Relaxed structures: Gd2O3

Shear strain was applied to Gd2O3 between [11-20] and [1-100]. The strain is the decrease of the right angle between them, in hundredths of a radian. Only the atoms relaxed in the strained cells.

Gd2O3 (P-3m1), +1.8% shear strain between [11-20] and [1-100], spin-polarized, relaxed in PBEsol (VASP):
{"group": "P-1", "cell": {"a": 3.677, "b": 3.706, "c": 5.834, "alpha": 90.0, "beta": 90.0, "gamma": 119.22}, "sites": [["Gd", "2i", 0.3334, 0.6702, 0.7526], ["O", "1a", 0, 0, 0], ["O", "2i", 0.3332, 0.6683, 0.3544]]}

Gd2O3 (P-3m1), +1.8% shear strain between [11-20] and [1-100], spin-polarized, relaxed in r2SCAN (VASP):
{"group": "P-1", "cell": {"a": 3.699, "b": 3.728, "c": 5.901, "alpha": 90.0, "beta": 90.0, "gamma": 119.22}, "sites": [["Gd", "2i", 0.3333, 0.6702, 0.752], ["O", "1a", 0, 0, 0], ["O", "2i", 0.3333, 0.6683, 0.3543]]}

Gd2O3 (P-3m1), +3.6% shear strain between [11-20] and [1-100], spin-polarized, relaxed in PBEsol (VASP):
{"group": "P-1", "cell": {"a": 3.648, "b": 3.706, "c": 5.834, "alpha": 90.0, "beta": 90.0, "gamma": 118.44}, "sites": [["Gd", "2i", 0.3334, 0.6737, 0.7525], ["O", "1a", 0, 0, 0], ["O", "2i", 0.333, 0.6699, 0.3544]]}

Gd2O3 (P-3m1), +3.6% shear strain between [11-20] and [1-100], spin-polarized, relaxed in r2SCAN (VASP):
{"group": "P-1", "cell": {"a": 3.67, "b": 3.729, "c": 5.901, "alpha": 90.0, "beta": 90.0, "gamma": 118.44}, "sites": [["Gd", "2i", 0.3334, 0.6738, 0.7519], ["O", "1a", 0, 0, 0], ["O", "2i", 0.333, 0.6698, 0.3543]]}

Gd2O3 (P-3m1), +5.4% shear strain between [11-20] and [1-100], spin-polarized, relaxed in PBEsol (VASP):
{"group": "P-1", "cell": {"a": 3.619, "b": 3.707, "c": 5.834, "alpha": 90.0, "beta": 90.0, "gamma": 117.66}, "sites": [["Gd", "2i", 0.3336, 0.6771, 0.7524], ["O", "1a", 0, 0, 0], ["O", "2i", 0.3325, 0.6714, 0.3544]]}

Gd2O3 (P-3m1), +5.4% shear strain between [11-20] and [1-100], spin-polarized, relaxed in r2SCAN (VASP):
{"group": "P-1", "cell": {"a": 3.641, "b": 3.729, "c": 5.901, "alpha": 90.0, "beta": 90.0, "gamma": 117.66}, "sites": [["Gd", "2i", 0.3336, 0.6773, 0.7517], ["O", "1a", 0, 0, 0], ["O", "2i", 0.3326, 0.6713, 0.3543]]}
